Relaxed structures: TiMo3

Films of TiMo3 were cut with (010) or (100) faces. Each has the bulk's composition, and bare surfaces. Indices refer to the conventional cell of the ordered crystal (Cmmm). On the cubic axes of the simpler crystal in which Ti and Mo aren't told apart, (010) is of the type {110} and (100) is of the type {100}. The in-plane lattice was held at the bulk's, and all atoms relaxed.

The (010) surface of TiMo3 (Cmmm), 11.2 Å film, relaxed in r2SCAN:
20
Lattice="8.842 0 0 0 3.1583 0 0 0 21.9586" pbc="T T F"
Ti 4.421 0 6.425
Mo 0 0 6.604
Mo 2.179 1.579 6.588
Mo 6.663 1.579 6.588
Mo 2.212 0 8.733
Mo 6.63 0 8.733
Mo 0 1.579 8.73
Ti 4.421 1.579 8.685
Mo 0 0 10.979
Ti 4.421 0 10.979
Mo 2.186 1.579 10.979
Mo 6.656 1.579 10.979
Mo 2.212 0 13.225
Mo 6.63 0 13.225
Mo 0 1.579 13.229
Ti 4.421 1.579 13.273
Mo 0 0 15.354
Mo 2.179 1.579 15.37
Mo 6.663 1.579 15.37
Ti 4.421 0 15.534

The (010) surface of TiMo3 (Cmmm), 11.2 Å film, relaxed in PBEsol:
20
Lattice="8.7763 0 0 0 3.1262 0 0 0 21.9586" pbc="T T F"
Ti 4.388 0 6.463
Mo 0 0 6.628
Mo 2.164 1.563 6.608
Mo 6.612 1.563 6.608
Mo 2.2 0 8.748
Mo 6.577 0 8.748
Mo 0 1.563 8.743
Ti 4.388 1.563 8.702
Mo 0 0 10.979
Ti 4.388 0 10.979
Mo 2.176 1.563 10.979
Mo 6.601 1.563 10.979
Mo 2.2 0 13.211
Mo 6.577 0 13.211
Mo 0 1.563 13.215
Ti 4.388 1.563 13.257
Mo 0 0 15.331
Mo 2.164 1.563 15.35
Mo 6.612 1.563 15.35
Ti 4.388 0 15.496

The (100) surface of TiMo3 (Cmmm), 9.4 Å film, relaxed in r2SCAN:
24
Lattice="8.842 0 0 0 4.5042 0 0 0 20.8155" pbc="T T F"
Ti 4.421 0 6.367
Mo 2.491 2.252 6.619
Mo 6.351 2.252 6.619
Mo 0 0 6.682
Mo 2.183 0 7.998
Mo 6.659 0 7.998
Mo 0 2.252 7.977
Ti 4.421 2.252 8.129
Mo 2.163 2.252 9.62
Mo 6.679 2.252 9.62
Mo 0 0 9.668
Ti 4.421 0 9.651
Mo 0 2.252 11.147
Mo 2.163 0 11.196
Mo 6.679 0 11.196
Ti 4.421 2.252 11.165
Ti 4.421 0 12.686
Mo 0 0 12.839
Mo 2.183 2.252 12.818
Mo 6.659 2.252 12.818
Mo 0 2.252 14.134
Mo 2.491 0 14.196
Mo 6.351 0 14.196
Ti 4.421 2.252 14.449

The (100) surface of TiMo3 (Cmmm), 9.4 Å film, relaxed in PBEsol:
24
Lattice="8.7763 0 0 0 4.4795 0 0 0 20.8155" pbc="T T F"
Ti 4.388 0 6.452
Mo 0 0 6.692
Mo 2.229 2.24 6.688
Mo 6.547 2.24 6.688
Mo 2.187 0 8.028
Mo 6.589 0 8.028
Mo 0 2.24 8.022
Ti 4.388 2.24 8.067
Mo 0 0 9.649
Ti 4.388 0 9.6
Mo 2.179 2.24 9.646
Mo 6.598 2.24 9.646
Mo 2.179 0 11.17
Mo 6.598 0 11.17
Mo 0 2.24 11.166
Ti 4.388 2.24 11.216
Ti 4.388 0 12.748
Mo 0 0 12.794
Mo 2.187 2.24 12.788
Mo 6.589 2.24 12.788
Mo 2.229 0 14.128
Mo 6.547 0 14.128
Mo 0 2.24 14.124
Ti 4.388 2.24 14.363
